Computed properties of C2H10N2OTe3W (P21/c)

This crystal was built from C2H10N2OS3W (P21/c) by replacing S by Te.

HSE06+D3: hybrid DFT (VASP), gave the structure
G0W0@r2SCAN: many-body GW (VASP), at the HSE06+D3 geometry

Computing times, on virtual CPUs of a shared AMD EPYC server
Method | k-points | One run
HSE06+D3 (VASP) | 2×2×2 | not given
r2SCAN+D3(BJ) (our DFT code) | 3×2×2 | 76 s on 4 CPUs
OFR2 (VASP) | 3×2×2 | not given
rSCAN (VASP) | 3×2×2 | not given
MN12-SX (VASP) | 2×1×1 | not given
G0W0@r2SCAN (VASP) | 2×1×1 | not given
One run is the wall time to compute the 76-atom cell from scratch, at fixed geometry with those k-points, plus any analysis of its bands, orbitals and charges, which differs between methods. Semilocal runs correct the energies, forces and stresses of HSE06+D3 (VASP) for a coarse k-mesh, and a single run's time leaves them out.

The G0W0@r2SCAN gap is rough, as its basis and k-mesh aren't fully converged. Spin-orbit coupling is left out of the properties listed below, though the crystal holds Te and W. HSE06+D3 (VASP): In tests on layered crystals, this functional mostly had a layer's own lattice within 1%, but put the layers 2 to 3% too far apart. The HSE06+D3 k-mesh is coarse, which can put its gap about 0.05 eV off.

The crystal is monoclinic, P21/c (No. 14), with a = 9.033 Å, b = 11.374 Å, c = 13.776 Å, β = 129.2°. Its sites are H 4e (0.244, 0.6574, 0.1278), 4e (0.227, 0.7390, 0.2206), 4e (0.735, 0.0927, 0.2552), 4e (0.490, 0.0680, 0.3628), 4e (0.275, 0.0111, 0.2615), 4e (0.301, 0.1580, 0.2853), 4e (0.460, 0.2134, 0.1030), 4e (0.473, 0.2736, 0.2262), 4e (0.224, 0.1116, 0.0888), 4e (0.416, 0.0107, 0.1644); C 4e (0.496, 0.1941, 0.1932), 4e (0.369, 0.0950, 0.1747); N 4e (0.703, 0.1675, 0.2810), 4e (0.358, 0.0835, 0.2771); O 4e (0.176, 0.8749, 0.2525); Te 4e (0.287, 0.3842, 0.3430), 4e (0.197, 0.0512, 0.4688), 4e (0.835, 0.1842, 0.0537); W 4e (0.074, 0.8738, 0.3266).

Band gap (eV): HSE06+D3 gives 1.91, G0W0@r2SCAN gives 2.68
Volume per atom (Å³): HSE06+D3 gives 14.44

In HSE06+D3 the gap is nearly direct; the valence edge is mainly Te p. rVV10 in our DFT code disagrees on the band gap, giving 1.17 eV. The machine-learned potential PET-OMat-S+D3(BJ) has no result, as its relaxation didn't settle in 90 steps.

At 0 K, rVV10 in our DFT code finds no imaginary vibration at the zone centre.